Relaxed structures: HfNiGe2Si2

Hydrostatic pressure was applied to HfNiGe2Si2. The atoms and the lattice relaxed at each pressure.

HfNiGe2Si2 (F222), at 1.5 GPa, relaxed in PBE (VASP):
{"group": "F222", "cell": {"a": 4.994, "b": 8.138, "c": 9.161}, "sites": [["Ge", "8f", 0, 0.1688, 0], ["Hf", "4d", 0.25, 0.25, 0.75], ["Ni", "4b", 0, 0, 0.5], ["Si", "8i", 0.25, 0.0873, 0.25]]}

HfNiGe2Si2 (F222), at 3 GPa, relaxed in PBE (VASP):
{"group": "F222", "cell": {"a": 4.968, "b": 8.109, "c": 9.13}, "sites": [["Ge", "8f", 0, 0.1684, 0], ["Hf", "4d", 0.25, 0.25, 0.75], ["Ni", "4b", 0, 0, 0.5], ["Si", "8i", 0.25, 0.0872, 0.25]]}

HfNiGe2Si2 (F222), at 4.5 GPa, relaxed in PBE (VASP):
{"group": "F222", "cell": {"a": 4.945, "b": 8.079, "c": 9.101}, "sites": [["Ge", "8f", 0, 0.1681, 0], ["Hf", "4d", 0.25, 0.25, 0.75], ["Ni", "4b", 0, 0, 0.5], ["Si", "8i", 0.25, 0.0873, 0.25]]}
